Trigonal SnGe8C7 from first principles

The starting structure is that of Ge (P6_3/mmc), with 1/16 of the Ge replaced by Sn and 7/16 of the Ge replaced by C in one ordered arrangement.

Method
The geometry is from r2SCAN+rVV10 (VASP, 520 eV cutoff) under symmetry constraints.

Computing times, on virtual CPUs of a shared AMD EPYC server
Method | k-points | One run
r2SCAN+rVV10 (VASP) | 11×11×1 | not given
MS1 (VASP) | 11×11×1 | not given
r2SCAN (GPAW) | 11×11×1 | 4.9 min on 2 CPUs
HSE06 (VASP) | 10×10×1 | not given
One run is the wall time to compute the 16-atom cell from scratch, at fixed geometry with those k-points, plus any analysis of its bands, orbitals and charges, which differs between methods. HSE06 (VASP) takes its exact exchange from every second k-point along each axis.

A machine-learned potential finds that this structure, once disturbed, distorts and gains at least 139 meV per atom. The formation energy's elemental references include diamond-cubic C. The density of states is a broadened average over interpolated bands, and can be 20% or more from the value at the Fermi level itself. The k-mesh alone can make changes of about 3% in the density of states, so its trend here is hardly resolved.

Structure
The crystal is trigonal (P3m1). Its primitive cell in extended XYZ format, in Å:
16
Lattice="3.1277 0 0 -1.5638 2.7087 0 0 0 27.2834" pbc="T T T"
C 0 0 7.063
C 0 0 1.726
C 0 1.806 4.408
C 1.564 0.903 9.69
C 0 0 0.215
C 0 1.806 18.593
C 1.564 0.903 26.946
Ge 0 0 5.105
Ge 1.564 0.903 7.771
Ge 0 1.806 2.445
Ge 0 0 19.305
Ge 0 0 21.861
Ge 0 0 13.505
Ge 1.564 0.903 24.939
Ge 0 1.806 16.629
Sn 0 0 10.782

Properties
Method | Formation energy (eV/atom) | Volume per atom (Å³) | Density of states within 0.4 eV of E_F (states/eV per atom)
r2SCAN+rVV10 | 0.732 | 14.45 | 0.19

It has no band gap in r2SCAN+rVV10, and the states at the Fermi level are mainly Ge p and C p. It has none in HSE06 either.

Stability
In r2SCAN+rVV10 it is unstable against its elements.